Relaxed structures: MgAg2SiS4

In MgAg2SiS4, every S atom was replaced by Se or Te. Each began in the structure of MgAg2SiS4, and the atoms and the lattice relaxed within its symmetry.

MgAg2SiSe4 (I-4), relaxed in LDA (VASP):
{"group": "I-4", "cell": {"a": 5.818, "c": 11.245}, "sites": [["Ag", "2a", 0, 0, 0], ["Ag", "2d", 0, 0.5, 0.75], ["Mg", "2b", 0, 0, 0.5], ["Se", "8g", 0.226, 0.2712, 0.3669], ["Si", "2c", 0, 0.5, 0.25]]}

MgAg2SiTe4 (I-4), relaxed in LDA (VASP):
{"group": "I-4", "cell": {"a": 6.211, "c": 12.249}, "sites": [["Ag", "2a", 0, 0, 0], ["Ag", "2d", 0, 0.5, 0.75], ["Mg", "2b", 0, 0, 0.5], ["Si", "2c", 0, 0.5, 0.25], ["Te", "8g", 0.232, 0.7396, 0.1312]]}

MgAg2SiSe4 (I-4), held on the lattice of MgAg2SiS4, relaxed in LDA (VASP):
{"group": "I-4", "cell": {"a": 5.535, "c": 10.677}, "sites": [["Ag", "2a", 0, 0, 0], ["Ag", "2d", 0, 0.5, 0.75], ["Mg", "2b", 0, 0, 0.5], ["Se", "8g", 0.2266, 0.2664, 0.3686], ["Si", "2c", 0, 0.5, 0.25]]}
